Computed properties of ZrTiP2Cl2 (Pm)

The starting structure is that of ZrS2 (P-3m1), with S replaced by equal parts of P and Cl and half of the Zr replaced by Ti in one ordered arrangement.

Method
Structure relaxed by r2SCAN+D3(BJ) in our DFT code. Also run on that structure: the hybrid HSE06 (VASP). Relaxed separately: rVV10 (our DFT code) and the machine-learned potential MACE-MPA-0+D3(BJ).

Computing times, on virtual CPUs of a shared Intel Xeon (Granite Rapids) server
Method | k-points | One run
r2SCAN+D3(BJ) (our DFT code) | 4×7×4 | 66 s on 1 CPU
r2SCAN+D3(BJ) (VASP) | 4×7×4 | not given
rVV10 (our DFT code) | 4×7×4 | 52 s on 1 CPU
r2SCAN+rVV10 (VASP) | 4×7×4 | not given
HSE06 (VASP) | 3×4×2 | not given
MACE-MPA-0+D3(BJ) | n/a | under 1 s on 1 CPU
One run is the wall time to compute the 6-atom cell from scratch, at fixed geometry with those k-points, plus any analysis of its bands, orbitals and charges, which differs between methods.

The formation energy's elemental references include orthorhombic P.

Properties
Property | r2SCAN+D3(BJ) | HSE06 | rVV10 | MACE-MPA-0+D3(BJ)
Band gap (eV) | 1.67 | 2.19 | 1.43 | n/a
Formation energy (eV/atom) | −1.257 | n/a | −1.152 | −1.069
Volume per atom (Å³) | 22.08 | n/a | 22.56 | 23.12
Bulk modulus (GPa) | n/a | n/a | 33 | 25
Harmonic-mean electron mass (m_e) | n/a | n/a | 1.552 | n/a
Shear modulus (GPa) | n/a | n/a | 19 | 12

In r2SCAN+D3(BJ) the gap is indirect.

Stability
At 0 K, rVV10 finds no imaginary vibration at the zone centre.

Structure
The crystal is monoclinic (Pm). Its primitive cell in fractional coordinates:
a, b, c = 5.981, 3.576, 6.192 Å; α, β, γ = 90°, 90.03°, 90°
P 0.2327 0.5 0.8493
P 0.2425 0 0.3176
Cl 0.7385 0 0.6745
Cl 0.7449 0.5 0.1589
Ti 0.0237 0 0.0007
Zr 0.0178 0.5 0.4991

Zr has 3 Cl at 2.66 to 2.68 and 3 P at 2.50 to 2.52 Å; Ti has 3 Cl at 2.63 to 2.64 and 3 P at 2.36 to 2.37 Å.